AgAl2Te4 (P-42m)

The starting structure is a calculated one from the Alexandria database (agm003451794).

How was it computed?
We optimised the atoms and lattice with plane-wave r2SCAN in our DFT code, keeping the symmetry. For comparison we relaxed it with the hybrid HSE06 (our DFT code), PBEsol (our DFT code) and the machine-learned potential MACE-MPA-0.

Computing times, on virtual CPUs of a shared Intel Xeon server
Method | k-points | One run
r2SCAN (our DFT code) | 6×6×6 | 2.1 min on 1 CPU
r2SCAN (VASP) | 6×6×6 | not given
PBEsol (our DFT code) | 6×6×6 | 90 s on 1 CPU
rMS-RPBEl (VASP) | 6×6×6 | not given
r2SCAN+D4 (our DFT code) | 6×6×6 | 2 min on 2 CPUs
HSE06 (our DFT code) | 5×5×5 | 96 s on 4 CPUs
MACE-MPA-0 | n/a | under 1 s on 1 CPU
One run is the wall time to compute the 7-atom cell from scratch, at fixed geometry with those k-points, plus any analysis of its bands, orbitals and charges, which differs between methods.

HSE06 tends to make a metal's bands too wide and its moments too large, so a GGA is often nearer to measurement. The density of states is a broadened average over interpolated bands, and can be 20% or more from the value at the Fermi level itself.

Where are the atoms?
The crystal is tetragonal (P-42m). Its primitive cell in fractional coordinates:
a, b, c = 5.772, 5.772, 6.716 Å; α, β, γ = 90°, 90°, 90°
Al 0.5 0 0.5
Al 0 0.5 0.5
Ag 0 0 0
Te 0.2691 0.2691 0.2537
Te 0.2691 0.7309 0.7463
Te 0.7309 0.7309 0.2537
Te 0.7309 0.2691 0.7463

What is known of its stability?
At 0 K, PBEsol finds no imaginary vibration at the zone centre, though MACE-MPA-0 finds a vibration that is very soft or unstable.

What does the calculation predict?
Property | r2SCAN | HSE06 | PBEsol | MACE-MPA-0
Formation energy (eV/atom) | −0.401 | −0.408 | −0.261 | −0.348
Volume per atom (Å³) | 31.97 | 31.96 | 30.52 | 32.55
Bulk modulus (GPa) | 32 | 29 | 33 | n/a
Density of states at E_F (states/eV per atom) | 0.48 | 0.42 | 0.45 | n/a
Shear modulus (GPa) | 12 | 11 | 12 | n/a
Debye temperature from elasticity (K) | 165 | 153 | 161 | n/a
Highest phonon at Γ (cm⁻¹) | n/a | 347 | 346 | 303

It has no band gap in r2SCAN, and the states at the Fermi level are mainly Te p. It has none in HSE06 either.